Relaxed structures: Ni3N

Biaxial strain was applied to Ni3N in the (10-10) plane. Positive strain is tensile. The atoms and the rest of the lattice relaxed, so that the only stress is the imposed one.

Ni3N (P6322), relaxed in HISS:
{"group": "P6_322", "cell": {"a": 4.555, "c": 4.21}, "sites": [["N", "2c", "1/3", "2/3", 0.25], ["Ni", "6g", 0, 0.3368, 0]]}

Ni3N (P6322), +1% biaxial strain in the (10-10) plane, relaxed in r2SCAN:
{"group": "C222_1", "cell": {"a": 4.618, "b": 7.836, "c": 4.284}, "sites": [["N", "4b", 0, 0.3327, 0.75], ["Ni", "4a", 0.1699, 0.5, 0], ["Ni", "8c", 0.1657, 0.1648, 0.0015]]}

Ni3N (P6322), +1% biaxial strain in the (10-10) plane, relaxed in PBEsol:
{"group": "C222_1", "cell": {"a": 4.592, "b": 7.791, "c": 4.282}, "sites": [["N", "4b", 0, 0.3327, 0.75], ["Ni", "4a", 0.17, 0.5, 0], ["Ni", "8c", 0.1657, 0.1648, 0.0014]]}

Ni3N (P6322), +1% biaxial strain in the (10-10) plane, relaxed in HSE06:
{"group": "C222_1", "cell": {"a": 4.617, "b": 7.843, "c": 4.27}, "sites": [["N", "4b", 0, 0.3327, 0.75], ["Ni", "4a", 0.1637, 0.5, 0], ["Ni", "8c", 0.1688, 0.1675, 0.001]]}

Ni3N (P6322), +1% biaxial strain in the (10-10) plane, relaxed in HISS:
{"group": "C222_1", "cell": {"a": 4.601, "b": 7.816, "c": 4.25}, "sites": [["N", "4b", 0, 0.3327, 0.75], ["Ni", "4a", 0.1617, 0.5, 0], ["Ni", "8c", 0.1699, 0.1686, 0.0009]]}

Ni3N (P6322), +2% biaxial strain in the (10-10) plane, relaxed in r2SCAN:
{"group": "C222_1", "cell": {"a": 4.664, "b": 7.757, "c": 4.326}, "sites": [["N", "4b", 0, 0.3321, 0.75], ["Ni", "4a", 0.1689, 0.5, 0], ["Ni", "8c", 0.1668, 0.1652, 0.0031]]}

Ni3N (P6322), +2% biaxial strain in the (10-10) plane, relaxed in PBEsol:
{"group": "C222_1", "cell": {"a": 4.637, "b": 7.713, "c": 4.324}, "sites": [["N", "4b", 0, 0.332, 0.75], ["Ni", "4a", 0.169, 0.5, 0], ["Ni", "8c", 0.167, 0.1651, 0.0029]]}

Ni3N (P6322), +2% biaxial strain in the (10-10) plane, relaxed in HSE06:
{"group": "C222_1", "cell": {"a": 4.663, "b": 7.772, "c": 4.313}, "sites": [["N", "4b", 0, 0.332, 0.75], ["Ni", "4a", 0.1621, 0.5, 0], ["Ni", "8c", 0.1702, 0.1678, 0.0021]]}

Ni3N (P6322), +2% biaxial strain in the (10-10) plane, relaxed in HISS:
{"group": "C222_1", "cell": {"a": 4.647, "b": 7.746, "c": 4.292}, "sites": [["N", "4b", 0, 0.3321, 0.75], ["Ni", "4a", 0.1601, 0.5, 0], ["Ni", "8c", 0.1716, 0.1688, 0.0019]]}

Ni3N (P6322), +3% biaxial strain in the (10-10) plane, relaxed in r2SCAN:
{"group": "C222_1", "cell": {"a": 4.709, "b": 7.684, "c": 4.369}, "sites": [["N", "4b", 0, 0.3314, 0.75], ["Ni", "4a", 0.1676, 0.5, 0], ["Ni", "8c", 0.1681, 0.1656, 0.0049]]}

Ni3N (P6322), +3% biaxial strain in the (10-10) plane, relaxed in PBEsol:
{"group": "C222_1", "cell": {"a": 4.683, "b": 7.642, "c": 4.366}, "sites": [["N", "4b", 0, 0.3312, 0.75], ["Ni", "4a", 0.1679, 0.5, 0], ["Ni", "8c", 0.1683, 0.1654, 0.0045]]}

Ni3N (P6322), +3% biaxial strain in the (10-10) plane, relaxed in HSE06:
{"group": "C222_1", "cell": {"a": 4.708, "b": 7.703, "c": 4.355}, "sites": [["N", "4b", 0, 0.3312, 0.75], ["Ni", "4a", 0.1602, 0.5, 0], ["Ni", "8c", 0.1717, 0.1682, 0.0034]]}

Ni3N (P6322), +3% biaxial strain in the (10-10) plane, relaxed in HISS:
{"group": "C222_1", "cell": {"a": 4.693, "b": 7.678, "c": 4.334}, "sites": [["N", "4b", 0, 0.3314, 0.75], ["Ni", "4a", 0.1581, 0.5, 0], ["Ni", "8c", 0.1732, 0.1693, 0.0034]]}

Ni3N (P6322), +3% biaxial strain in the (10-10) plane, other dimensions held, relaxed in r2SCAN:
{"group": "C222_1", "cell": {"a": 4.709, "b": 7.919, "c": 4.369}, "sites": [["N", "4b", 0, 0.3322, 0.75], ["Ni", "4a", 0.1637, 0.5, 0], ["Ni", "8c", 0.1688, 0.1672, 0.0021]]}

Ni3N (P6322), +3% biaxial strain in the (10-10) plane, other dimensions held, relaxed in PBEsol:
{"group": "C222_1", "cell": {"a": 4.683, "b": 7.874, "c": 4.366}, "sites": [["N", "4b", 0, 0.3321, 0.75], ["Ni", "4a", 0.1642, 0.5, 0], ["Ni", "8c", 0.1687, 0.167, 0.0019]]}

Ni3N (P6322), +3% biaxial strain in the (10-10) plane, other dimensions held, relaxed in HSE06:
{"group": "C222_1", "cell": {"a": 4.708, "b": 7.918, "c": 4.355}, "sites": [["N", "4b", 0, 0.3322, 0.75], ["Ni", "4a", 0.1569, 0.5, 0], ["Ni", "8c", 0.1724, 0.1703, 0.0015]]}

Ni3N (P6322), +3% biaxial strain in the (10-10) plane, other dimensions held, relaxed in HISS:
{"group": "C222_1", "cell": {"a": 4.693, "b": 7.891, "c": 4.334}, "sites": [["N", "4b", 0, 0.3323, 0.75], ["Ni", "4a", 0.1547, 0.5, 0], ["Ni", "8c", 0.1738, 0.1715, 0.0014]]}
